Tetragonal Zr6Ti4AgAu from first principles

Zr6Ti4AgAu was built from Zr3Ti2Ag (P4/mmm) by replacing 50% of the Ag by Cu in an ordered pattern, then replacing Cu by Au.

Our DFT code relaxed the cell in r2SCAN, with our DFT code's soft PAW datasets, plane waves to 500 eV, Gaussian smearing of 0.1 eV. A copy was also relaxed with the hybrid HSE06 (our DFT code) and PBEsol (our DFT code).

Computing times, on virtual CPUs of a shared AMD EPYC server
Method | k-points | One run
r2SCAN (our DFT code) | 7×7×7 | 1.8 min on 1 CPU
PBEsol (our DFT code) | 7×7×7 | 72 s on 1 CPU
SCAN+rVV10 (VASP) | 7×7×7 | not given
r2SCAN+rVV10 (our DFT code) | 7×7×7 | 77 s on 1 CPU
HSE06 (our DFT code) | 7×7×7 | 68 s on 16 CPUs
HISS (our DFT code) | 7×7×7 | 79 s on 16 CPUs
One run is the wall time to compute the 12-atom cell from scratch, at fixed geometry with those k-points, plus any analysis of its bands, orbitals and charges, which differs between methods.

HSE06 tends to make a metal's bands too wide and its moments too large, so a GGA is often nearer to measurement. The density of states is a broadened average over interpolated bands, and can be 20% or more from the value at the Fermi level itself.

The crystal is tetragonal, I4/mmm (No. 139), with a = 4.403 Å, c = 24.962 Å. Its sites are Ti 4e (0, 0, 0.3351), 4e (0, 0, 0.1642); Zr 4d (0, 1/2, 1/4), 8g (0, 1/2, 0.0832); Au 2b (0, 0, 1/2); Ag 2a (0, 0, 0).

At 0 K, r2SCAN finds no imaginary vibration at the zone centre, though the machine-learned potential PET-MAD-S 1.6 finds it unstable, with imaginary vibration in a supercell of 48 atoms (down to 56i cm⁻¹).

Property | Method and value
Formation energy (eV/atom) | r2SCAN gives −0.088, HSE06 gives −0.060, PBEsol gives −0.103
Volume per atom (Å³) | r2SCAN gives 20.16, HSE06 gives 20.21, PBEsol gives 19.39
Bulk modulus (GPa) | PBEsol gives 112
Density of states within 0.4 eV of E_F (states/eV per atom) | r2SCAN gives 1.08, HSE06 gives 0.83, PBEsol gives 1.13
Shear modulus (GPa) | PBEsol gives 40
Debye temperature from elasticity (K) | PBEsol gives 289

It has no band gap in r2SCAN, and the states at the Fermi level are mainly Zr d and Ti d. It has none in HSE06 or HISS either.